Relaxed structures: RuCo2Cu

One point defect at a time was put into RuCo2Cu: Co vacancy; Cu vacancy; Ru vacancy. The perfect cell has 32 atoms. Its lattice was held, and the atoms relaxed.

RuCo2Cu (P4/mmm), spin-polarized, relaxed in r2SCAN:
{"group": "P4/mmm", "cell": {"a": 3.622, "c": 3.698}, "sites": [["Co", "2e", 0, 0.5, 0.5], ["Cu", "1c", 0.5, 0.5, 0], ["Ru", "1a", 0, 0, 0]]}

RuCo2Cu (P4/mmm), spin-polarized, relaxed in r2SCAN+rVV10:
{"group": "P4/mmm", "cell": {"a": 3.611, "c": 3.68}, "sites": [["Co", "2e", 0, 0.5, 0.5], ["Cu", "1c", 0.5, 0.5, 0], ["Ru", "1a", 0, 0, 0]]}

A neutral Co vacancy in RuCo2Cu (P4/mmm), 32-atom cell, spin-polarized, relaxed in r2SCAN:
{"group": "Immm", "cell": {"a": 7.245, "b": 7.245, "c": 14.791}, "sites": [["Co", "2a", 0, 0, 0], ["Co", "2b", 0, 0.5, 0.5], ["Co", "2c", 0, 0, 0.5], ["Co", "4i", 0, 0, 0.2474], ["Co", "4j", 0, 0.5, 0.2488], ["Co", "8k", 0.25, 0.25, 0.25], ["Co", "8n", 0.2486, 0.2508, 0.5], ["Cu", "8m", 0.2487, 0.5, 0.1242], ["Cu", "8m", 0.2495, 0.5, 0.3753], ["Ru", "8l", 0, 0.2487, 0.3743], ["Ru", "8l", 0, 0.2523, 0.1226]]}

A neutral Co vacancy in RuCo2Cu (P4/mmm), 32-atom cell, spin-polarized, relaxed in PBEsol:
{"group": "Immm", "cell": {"a": 7.264, "b": 7.264, "c": 14.064}, "sites": [["Co", "2a", 0, 0, 0], ["Co", "2b", 0, 0.5, 0.5], ["Co", "2c", 0, 0, 0.5], ["Co", "4i", 0, 0, 0.2439], ["Co", "4j", 0, 0.5, 0.247], ["Co", "8k", 0.25, 0.25, 0.25], ["Co", "8n", 0.244, 0.2516, 0.5], ["Cu", "8m", 0.2476, 0, 0.3753], ["Cu", "8m", 0.2497, 0.5, 0.3751], ["Ru", "8l", 0, 0.2495, 0.3726], ["Ru", "8l", 0, 0.2572, 0.1184]]}

A neutral Co vacancy in RuCo2Cu (P4/mmm), 32-atom cell, spin-polarized, relaxed in r2SCAN+rVV10:
{"group": "Immm", "cell": {"a": 7.222, "b": 7.222, "c": 14.721}, "sites": [["Co", "2a", 0, 0, 0], ["Co", "2b", 0, 0.5, 0.5], ["Co", "2c", 0, 0, 0.5], ["Co", "4i", 0, 0, 0.2473], ["Co", "4j", 0, 0.5, 0.2489], ["Co", "8k", 0.25, 0.25, 0.25], ["Co", "8n", 0.2487, 0.2504, 0.5], ["Cu", "8m", 0.2489, 0.5, 0.1242], ["Cu", "8m", 0.2497, 0.5, 0.3753], ["Ru", "8l", 0, 0.2488, 0.3743], ["Ru", "8l", 0, 0.2529, 0.1224]]}

A neutral Cu vacancy in RuCo2Cu (P4/mmm), 32-atom cell, spin-polarized, relaxed in r2SCAN:
{"group": "I4/mmm", "cell": {"a": 7.245, "c": 14.791}, "sites": [["Co", "16n", 0, 0.2473, 0.3752], ["Co", "16n", 0, 0.251, 0.1241], ["Cu", "2a", 0, 0, 0], ["Cu", "4c", 0, 0.5, 0], ["Cu", "4d", 0, 0.5, 0.25], ["Cu", "4e", 0, 0, 0.2492], ["Ru", "8f", 0.25, 0.25, 0.25], ["Ru", "8h", 0.2438, 0.2438, 0.5]]}

A neutral Cu vacancy in RuCo2Cu (P4/mmm), 32-atom cell, spin-polarized, relaxed in PBEsol:
{"group": "I4/mmm", "cell": {"a": 7.264, "c": 14.064}, "sites": [["Co", "16n", 0, 0.2472, 0.3748], ["Co", "16n", 0, 0.2504, 0.124], ["Cu", "2a", 0, 0, 0], ["Cu", "4c", 0, 0.5, 0], ["Cu", "4d", 0, 0.5, 0.25], ["Cu", "4e", 0, 0, 0.2489], ["Ru", "8f", 0.25, 0.25, 0.25], ["Ru", "8h", 0.2409, 0.2409, 0.5]]}

A neutral Cu vacancy in RuCo2Cu (P4/mmm), 32-atom cell, spin-polarized, relaxed in r2SCAN+rVV10:
{"group": "I4/mmm", "cell": {"a": 7.222, "c": 14.721}, "sites": [["Co", "16n", 0, 0.2471, 0.3751], ["Co", "16n", 0, 0.2509, 0.124], ["Cu", "2a", 0, 0, 0], ["Cu", "4c", 0, 0.5, 0], ["Cu", "4d", 0, 0.5, 0.25], ["Cu", "4e", 0, 0, 0.249], ["Ru", "8f", 0.25, 0.25, 0.25], ["Ru", "8h", 0.2434, 0.2434, 0.5]]}

A neutral Ru vacancy in RuCo2Cu (P4/mmm), 32-atom cell, spin-polarized, relaxed in r2SCAN:
{"group": "I4/mmm", "cell": {"a": 7.245, "c": 14.791}, "sites": [["Co", "16n", 0, 0.2481, 0.1249], ["Co", "16n", 0, 0.2505, 0.3762], ["Cu", "8f", 0.25, 0.25, 0.25], ["Cu", "8h", 0.2424, 0.2424, 0], ["Ru", "2b", 0, 0, 0.5], ["Ru", "4c", 0, 0.5, 0], ["Ru", "4d", 0, 0.5, 0.25], ["Ru", "4e", 0, 0, 0.2499]]}

A neutral Ru vacancy in RuCo2Cu (P4/mmm), 32-atom cell, spin-polarized, relaxed in PBEsol:
{"group": "I4/mmm", "cell": {"a": 7.264, "c": 14.064}, "sites": [["Co", "16n", 0, 0.2453, 0.1238], ["Co", "16n", 0, 0.2506, 0.3761], ["Cu", "8f", 0.25, 0.25, 0.25], ["Cu", "8h", 0.2458, 0.2458, 0], ["Ru", "2b", 0, 0, 0.5], ["Ru", "4c", 0, 0.5, 0], ["Ru", "4d", 0, 0.5, 0.25], ["Ru", "4e", 0, 0, 0.2504]]}

A neutral Ru vacancy in RuCo2Cu (P4/mmm), 32-atom cell, spin-polarized, relaxed in r2SCAN+rVV10:
{"group": "I4/mmm", "cell": {"a": 7.222, "c": 14.721}, "sites": [["Co", "16n", 0, 0.2474, 0.1246], ["Co", "16n", 0, 0.2505, 0.3762], ["Cu", "8f", 0.25, 0.25, 0.25], ["Cu", "8h", 0.2423, 0.2423, 0], ["Ru", "2b", 0, 0, 0.5], ["Ru", "4c", 0, 0.5, 0], ["Ru", "4d", 0, 0.5, 0.25], ["Ru", "4e", 0, 0, 0.25]]}
